Crystal record: Ca2V12As4P3 (P-6)

The starting structure is that of Ca2Ni12As7 (P-6), with Ni replaced by V, and the As on one of its sites replaced by P.

VASP relaxed the atoms and the lattice in PBE, with PBE PAW potentials (P, Ca_pv, V_pv, As), a 520 eV cutoff, Gaussian smearing of 0.1 eV and 3×3×8 k-points along the computed cell's own vectors. The spins are collinear and spin–orbit coupling is left out, so no moment has an orbital part. An atom's moment is the part within a sphere round it, so the atoms' moments needn't add up to the cell's.

Computing times, on virtual CPUs of a shared Intel Xeon server
Method | k-points | Work | Runs | Total CPU time
PBE (VASP) | 3×3×8 | 1 cell of 21 atoms, relaxed | 5 | 4.9 h
A total includes any relaxation, mostly from another method's geometry, and further runs for band edges, spin states, other properties or references, whose cells and meshes can differ.

The atoms moved far, or the cell changed much in shape, as it relaxed. So its bonds may not be those of the starting structure. The PBE formation energy is against the pure elements, each relaxed by the same method, and has no fitted corrections. In a test on known compounds, such values lay typically 0.05 eV per atom from measured enthalpies, and over 0.18 in one case of ten. It doesn't show whether the crystal is stable against other compounds.

Property | Method and value
Net spin moment of the 21-atom cell | PBE gives 0.00 μB
Formation energy | PBE gives −0.642 eV/atom
Volume | PBE gives 14.78 Å³ per atom

In PBE the state given has no atom with a moment of 0.1 μB or more, and no gap or one of under 0.1 eV. Its spins started with sizes of 2.5 μB on V. The crystal was first relaxed from a start with parallel spins, and two other patterns of signs were then tried at that geometry. Both ended with much the same moments as the first. An order that wasn't tried may lie lower. The relaxation kept the symmetry of the atoms and their starting spins. Any distortions of under 0.02 Å were then averaged out.

The crystal is hexagonal (P-6). Its 21-atom cell in extended XYZ format, in Å:
21
Lattice="10.2598 0 0 -5.1299 8.8853 0 0 0 3.4056" pbc="T T T"
P 2.913 8.511 1.703
P 0.785 2.107 1.703
P -3.697 7.152 1.703
Ca 0 0 0
Ca 5.13 2.962 1.703
V 2.382 2.469 0
V 6.077 5.588 0
V 6.93 0.829 0
V 2.286 6.951 0
V -0.254 3.43 0
V -2.032 7.39 0
V 4.21 6.374 1.703
V 8.545 2.052 1.703
V 2.635 0.459 1.703
V 1.461 4.665 1.703
V -1.82 5.287 1.703
V 0.359 7.818 1.703
As 3.543 4.694 0
As 7.424 3.47 0
As 4.423 0.721 0
As 0 5.924 0

Spin moments in μB, in the same order of atoms:
PBE: 0.00 0.00 0.00 0.00 0.00 0.00 0.00 0.00 0.00 0.00 0.00 0.00 0.00 0.00 0.00 0.00 0.00 0.00 0.00 0.00 0.00